Relaxed structures: TiMo

The outermost plane of Ti on both faces of a (010) film of TiMo was replaced by Al, Ni or Ta. The film has 10 atoms in its cell. They relaxed, at the in-plane lattice that an earlier step gave it.

A (010) film of TiMo, about 12 Å thick ({110} on the underlying cubic axes), relaxed in PBE (VASP):
10
Lattice="4.3082 0 0 0 3.1766 0 0 0 22.3485" pbc="T T F"
Ti 0 1.588 6.517
Mo 2.154 0 6.701
Ti 0 0 8.801
Mo 2.154 1.588 8.895
Mo 2.154 0 11.174
Ti 0 1.588 11.174
Ti 0 0 13.548
Mo 2.154 1.588 13.454
Mo 2.154 0 15.648
Ti 0 1.588 15.831

A (010) film of TiMo, about 12 Å thick ({110} on the underlying cubic axes), with Al for the outermost Ti, relaxed in PBE (VASP):
10
Lattice="4.3082 0 0 0 3.1766 0 0 0 22.3157" pbc="T T F"
Al 0 1.588 6.392
Mo 2.154 0 6.76
Ti 0 0 8.775
Mo 2.154 1.588 8.832
Mo 2.154 0 11.158
Ti 0 1.588 11.158
Ti 0 0 13.541
Mo 2.154 1.588 13.484
Mo 2.154 0 15.555
Al 0 1.588 15.924

A (010) film of TiMo, about 12 Å thick ({110} on the underlying cubic axes), with Ni for the outermost Ti, spin-polarized, relaxed in PBE (VASP):
10
Lattice="4.3082 0 0 0 3.1766 0 0 0 22.3157" pbc="T T F"
Mo 2.154 0 6.828
Ni 0 1.588 6.862
Ti 0 0 8.78
Mo 2.154 1.588 8.86
Mo 2.154 0 11.158
Ti 0 1.588 11.158
Ti 0 0 13.536
Mo 2.154 1.588 13.456
Mo 2.154 0 15.488
Ni 0 1.588 15.453

A (010) film of TiMo, about 12 Å thick ({110} on the underlying cubic axes), with Ta for the outermost Ti, relaxed in PBE (VASP):
10
Lattice="4.3082 0 0 0 3.1766 0 0 0 22.3157" pbc="T T F"
Ta 0 1.588 6.446
Mo 2.154 0 6.644
Ti 0 0 8.788
Mo 2.154 1.588 8.88
Mo 2.154 0 11.158
Ti 0 1.588 11.158
Mo 2.154 1.588 13.436
Ti 0 0 13.527
Mo 2.154 0 15.672
Ta 0 1.588 15.869
